Relaxed structures: WSeS

In WSeS, one Se atom in 8 (site 1 of 2) was replaced by Sb or Te. All runs used one cell of 24 atoms, in which the atoms and the lattice relaxed.

Sb substituting for Se (site 1 of 2) in WSeS (C2/m), 1 in 8, spin-polarized, relaxed in r2SCAN+D3(BJ):
24
Lattice="-3.2348 5.5992 -0.09 -3.2364 -5.6001 0.0896 1.6189 2.602 12.946" pbc="T T T"
Se -4.855 0.889 1.497
Se -1.616 0.89 1.497
S -3.235 3.697 1.644
S -3.236 -1.906 1.737
W -4.854 -0.951 3.236
W -1.617 -0.95 3.236
W -3.235 1.857 3.183
W -3.236 -3.746 3.281
S -4.848 0.94 4.709
S -1.623 0.94 4.709
Se -3.235 3.748 4.878
Se -3.236 -1.845 4.964
Sb 0 1.65 7.723
Se -3.235 1.66 8.057
S -1.617 4.457 8.222
S -1.617 -1.143 8.308
W 0.003 3.537 9.744
W -3.236 3.552 9.735
W -1.635 6.351 9.698
W -1.598 0.749 9.787
S -3.234 1.71 11.271
S 0 1.703 11.281
Se -1.621 4.511 11.431
Se -1.612 -1.089 11.523

Sb substituting for Se (site 1 of 2) in WSeS (C2/m), 1 in 8, spin-polarized, relaxed in PBE+D3(BJ):
24
Lattice="-3.2133 5.5732 -0.0882 -3.2135 -5.5733 0.0883 1.6065 2.5884 12.6494" pbc="T T T"
Se -4.822 0.881 1.417
Se -1.605 0.881 1.417
S -3.213 3.676 1.564
S -3.213 -1.899 1.655
W -3.213 1.848 3.123
W -3.213 -3.728 3.219
W -4.822 -0.949 3.174
W -1.605 -0.949 3.173
S -4.815 0.932 4.664
S -1.611 0.932 4.663
Se -3.213 3.729 4.84
Se -3.213 -1.838 4.924
Sb 0 1.647 7.471
Se -3.214 1.655 7.798
S -1.606 4.437 7.966
S -1.609 -1.136 8.053
W -3.214 3.537 9.496
W 0 3.522 9.508
W -1.625 6.32 9.468
W -1.589 0.746 9.555
S -3.214 1.704 11.056
S -0.001 1.695 11.067
Se -1.611 4.495 11.218
Se -1.603 -1.078 11.306

Te substituting for Se (site 1 of 2) in WSeS (C2/m), 1 in 8, relaxed in r2SCAN+D3(BJ):
24
Lattice="-3.2444 5.6004 -0.0817 -3.2445 -5.6004 0.0818 1.6222 2.6208 12.9638" pbc="T T T"
Se -4.868 0.894 1.508
Se -1.621 0.893 1.508
S -3.244 -1.902 1.742
S -3.244 3.7 1.657
W -4.868 -0.951 3.242
W -1.621 -0.951 3.242
W -3.244 1.857 3.195
W -3.244 -3.746 3.283
S -4.861 0.939 4.719
S -1.627 0.938 4.719
Se -3.244 3.748 4.888
Se -3.244 -1.845 4.965
Te 0 1.668 7.829
Se -3.245 1.676 8.056
S -1.622 4.481 8.221
S -1.623 -1.119 8.303
W -3.245 3.567 9.743
W 0 3.581 9.746
W -1.608 6.363 9.702
W -1.636 0.763 9.784
S -3.245 1.728 11.289
S 0 1.721 11.26
Se -1.627 4.525 11.44
Se -1.618 -1.076 11.522

Te substituting for Se (site 1 of 2) in WSeS (C2/m), 1 in 8, relaxed in PBE+D3(BJ):
24
Lattice="-3.2286 5.5715 -0.081 -3.2287 -5.5716 0.081 1.6143 2.6046 12.6644" pbc="T T T"
Se -4.845 0.885 1.421
Se -1.612 0.885 1.42
S -3.228 3.678 1.568
S -3.229 -1.895 1.653
W -3.228 1.846 3.125
W -3.229 -3.728 3.214
W -4.845 -0.95 3.17
W -1.612 -0.95 3.17
S -4.836 0.93 4.663
S -1.621 0.93 4.663
Se -3.229 3.726 4.838
Se -3.229 -1.835 4.913
Te 0 1.657 7.585
Se -3.229 1.665 7.807
S -1.613 4.459 7.975
S -1.616 -1.113 8.056
W -3.229 3.548 9.512
W 0 3.56 9.518
W -1.601 6.332 9.477
W -1.628 0.76 9.557
S -3.229 1.72 11.077
S 0 1.711 11.052
Se -1.619 4.502 11.228
Se -1.609 -1.069 11.308
